Relaxed structures: Pb4S3Se

One point defect at a time was put into Pb4S3Se: S vacancy (site 1 of 3); Se-on-S antisite (site 2 of 3); Se vacancy. The perfect cell has 32 atoms. Its lattice was held, and the atoms relaxed.

Pb4S3Se (P2/m), relaxed in r2SCAN+rVV10:
{"group": "P2/m", "cell": {"a": 8.476, "b": 5.993, "c": 9.476, "beta": 116.57}, "sites": [["Pb", "1c", 0, 0, 0.5], ["Pb", "1g", 0.5, 0, 0.5], ["Pb", "2m", 0.2385, 0, 0], ["Pb", "2n", 0.1264, 0.5, 0.2528], ["Pb", "2n", 0.3763, 0.5, 0.7526], ["S", "1f", 0, 0.5, 0.5], ["S", "1h", 0.5, 0.5, 0.5], ["S", "2m", 0.1274, 0, 0.2549], ["S", "2n", 0.2476, 0.5, 0], ["Se", "2m", 0.3775, 0, 0.7551]]}

Pb4S3Se (P2/m), relaxed in rVV10:
{"group": "P2/m", "cell": {"a": 8.606, "b": 6.083, "c": 9.619, "beta": 116.57}, "sites": [["Pb", "1c", 0, 0, 0.5], ["Pb", "1g", 0.5, 0, 0.5], ["Pb", "2m", 0.238, 0, 0], ["Pb", "2n", 0.1263, 0.5, 0.2527], ["Pb", "2n", 0.3763, 0.5, 0.7525], ["S", "1f", 0, 0.5, 0.5], ["S", "1h", 0.5, 0.5, 0.5], ["S", "2m", 0.1273, 0, 0.2547], ["S", "2n", 0.2473, 0.5, 0.0001], ["Se", "2m", 0.3775, 0, 0.7551]]}

A neutral S vacancy (site 1 of 3) in Pb4S3Se (P2/m), 32-atom cell, relaxed in r2SCAN+rVV10:
31
Lattice="4.1742 -8.4755 0.7313 7.3143 0 7.3656 -9.3826 0 4.4404" pbc="T T T"
Pb 0.24 -4.243 1.517
Pb 0.194 -0.022 1.503
S 2.406 -6.277 1.932
Se 2.379 -2.094 1.95
S -4.431 -4.252 3.851
S -4.42 -0.015 3.861
Pb -2.351 -6.379 4.154
Pb -2.373 -2.101 4.378
S -0.266 -4.235 4.578
S -0.305 -0.001 4.588
Pb 1.843 -6.302 4.861
Pb 1.857 -2.095 4.878
S 3.894 -4.243 5.302
Pb 6.024 -6.368 5.619
Pb 6.014 -2.126 5.601
S 8.103 -8.469 6.057
Pb -4.89 -4.25 6.655
Pb -4.738 -0.085 6.662
Se -2.81 -6.436 7.13
Pb -0.945 -0.059 7.327
Pb -0.79 -4.207 7.367
S 1.255 -6.274 7.809
Se 1.283 -2.045 7.842
Pb 3.408 -4.226 8.154
Pb 3.517 -0.001 8.169
S 5.526 -2.158 8.322
Se 5.446 -6.417 8.578
S -1.302 -4.257 10.477
S -1.315 -0.011 10.485
Pb 0.8 -6.327 10.759
Pb 0.787 -2.095 10.782

A neutral S vacancy (site 1 of 3) in Pb4S3Se (P2/m), 32-atom cell, relaxed in rVV10:
31
Lattice="4.2385 -8.603 0.7426 7.4272 0 7.477 -9.5266 0 4.5068" pbc="T T T"
Pb 0.248 -4.313 1.569
Pb 0.19 -0.01 1.556
S 2.43 -6.395 1.968
Se 2.419 -2.126 1.971
S -4.485 -4.3 3.868
S -4.468 -0.01 3.873
Pb -2.381 -6.481 4.211
Pb -2.397 -2.159 4.329
S -0.271 -4.293 4.603
S -0.303 -0.004 4.607
Pb 1.868 -6.412 4.945
Pb 1.876 -2.128 4.949
S 3.981 -4.3 5.337
Pb 6.109 -6.474 5.695
Pb 6.099 -2.164 5.712
S 8.249 -8.601 6.093
Pb -4.952 -4.294 6.808
Pb -4.817 -0.087 6.824
Se -2.846 -6.522 7.225
Pb -0.831 -4.246 7.527
Pb -0.971 -0.052 7.499
S 1.283 -6.391 7.94
Se 1.303 -2.085 7.951
Pb 3.446 -4.295 8.305
S 5.587 -2.189 8.609
Se 5.529 -6.512 8.693
Pb 7.807 -8.595 9.067
S -1.319 -4.304 10.586
S -1.339 -0.006 10.585
Pb 0.811 -6.422 10.93
Pb 0.804 -2.129 10.941

A neutral Se-on-S antisite (site 2 of 3) in Pb4S3Se (P2/m), 32-atom cell, relaxed in r2SCAN+rVV10:
32
Lattice="4.1742 -8.4755 0.7313 7.3143 0 7.3656 -9.3826 0 4.4404" pbc="T T T"
Pb 0.168 0 1.548
Pb 0.266 -4.248 1.564
S 2.356 -6.313 1.936
Se 2.348 -2.076 1.932
S -4.402 -4.219 3.792
S -4.408 0.001 3.791
Pb -2.347 -6.375 4.152
Pb -2.338 -2.146 4.154
S -0.279 -4.258 4.514
Pb 1.837 -6.335 4.885
Pb 1.786 -2.133 4.876
S 3.896 -8.459 5.246
S 3.895 -4.221 5.245
Se 3.938 0 5.253
Pb 5.958 -6.349 5.607
Pb 6.046 -2.168 5.622
Pb -4.943 -4.228 6.742
Pb -4.838 0 6.707
Se -2.861 -6.399 7.104
S -2.853 -2.162 7.105
Pb -0.769 -4.248 7.475
Pb -0.867 0 7.455
S 1.323 -6.313 7.835
Se 1.313 -2.076 7.836
Pb 3.406 -4.228 8.199
Pb 3.493 0 8.268
Se 5.487 -6.399 8.567
S 5.496 -2.162 8.569
S -1.26 -4.253 10.426
S -1.304 -0.017 10.419
Pb 0.837 -6.302 10.794
Pb 0.793 -2.096 10.786

A neutral Se-on-S antisite (site 2 of 3) in Pb4S3Se (P2/m), 32-atom cell, relaxed in rVV10:
32
Lattice="4.2385 -8.603 0.7425 7.4272 0 7.477 -9.5266 0 4.5068" pbc="T T T"
Pb 0.27 -4.312 1.588
Pb 0.166 0 1.571
S 2.393 -6.408 1.966
Se 2.384 -2.108 1.961
S -4.471 -4.283 3.849
S -4.473 0.001 3.848
Pb -2.384 -6.471 4.214
Pb -2.373 -2.178 4.216
S -0.281 -4.322 4.583
Pb 1.811 -2.167 4.949
Pb 1.865 -6.431 4.959
S 3.952 -8.59 5.324
S 3.957 -4.284 5.325
Se 4.001 0 5.333
Pb 6.048 -6.442 5.691
Pb 6.14 -2.202 5.707
Pb -5.019 -4.291 6.843
Pb -4.907 0 6.807
Se -2.905 -6.495 7.211
S -2.895 -2.195 7.211
Pb -0.781 -4.312 7.587
Pb -0.884 0 7.567
S 1.345 -6.408 7.953
Se 1.334 -2.108 7.955
Pb 3.459 -4.291 8.323
Pb 3.551 0 8.396
Se 5.572 -6.495 8.696
S 5.581 -2.195 8.699
S -1.282 -4.317 10.583
S -1.325 -0.014 10.576
Pb 0.805 -2.129 10.949
Pb 0.852 -6.395 10.957

A neutral Se vacancy in Pb4S3Se (P2/m), 32-atom cell, relaxed in r2SCAN+rVV10:
31
Lattice="4.1742 -8.4755 0.7313 7.3143 0 7.3656 -9.3826 0 4.4404" pbc="T T T"
Pb 0.384 -4.15 1.588
Pb 0.267 -0.099 1.568
S 2.422 -6.361 1.945
S -4.441 -4.229 3.791
S -4.42 -0.001 3.798
Pb -2.343 -6.37 4.152
Pb -2.346 -2.145 4.157
S -0.235 -4.227 4.512
S -0.257 -0.004 4.512
Pb 1.845 -2.112 4.783
Pb 1.833 -6.359 4.879
S 3.909 -4.229 5.242
S 3.932 -0.001 5.243
Pb 6.005 -6.37 5.615
Pb 6.004 -2.145 5.61
Pb -5.063 -4.134 6.718
Pb -4.947 -0.045 6.739
Se -2.938 -6.353 7.091
S -2.882 -2.127 7.1
Pb -0.785 -4.233 7.468
S 1.242 -6.376 7.823
Se 1.319 -2.082 7.836
Pb 3.333 -8.462 8.189
Pb 3.395 -4.243 8.2
Pb 3.511 -0.001 8.22
Se 5.559 -6.351 8.579
S 5.511 -2.194 8.571
S -1.272 -4.227 10.434
S -1.293 -0.004 10.427
Pb 0.797 -6.359 10.792
Pb 0.776 -2.112 10.886

A neutral Se vacancy in Pb4S3Se (P2/m), 32-atom cell, relaxed in rVV10:
31
Lattice="4.2385 -8.603 0.7425 7.4272 0 7.477 -9.5266 0 4.5068" pbc="T T T"
Pb 0.388 -4.218 1.612
Pb 0.262 -0.099 1.59
S 2.452 -6.445 1.974
S -4.514 -4.295 3.849
S -4.49 -0.007 3.857
Pb -2.378 -6.463 4.215
Pb -2.379 -2.176 4.219
S -0.238 -4.294 4.578
S -0.263 -0.009 4.577
Pb 1.877 -2.138 4.856
Pb 1.863 -6.451 4.955
S 3.966 -4.295 5.319
S 3.991 -0.007 5.319
Pb 6.099 -6.463 5.7
Pb 6.099 -2.176 5.696
Pb -5.138 -4.194 6.82
Pb -5.019 -0.047 6.841
Se -2.974 -6.459 7.199
S -2.926 -2.165 7.207
Pb -0.795 -4.297 7.58
S 1.274 -6.46 7.943
Se 1.339 -2.111 7.954
Pb 3.379 -8.59 8.312
Pb 3.443 -4.309 8.323
Pb 3.568 -0.002 8.345
Se 5.638 -6.45 8.708
S 5.598 -2.218 8.701
S -1.292 -4.294 10.594
S -1.315 -0.009 10.586
Pb 0.813 -6.451 10.953
Pb 0.792 -2.138 11.051
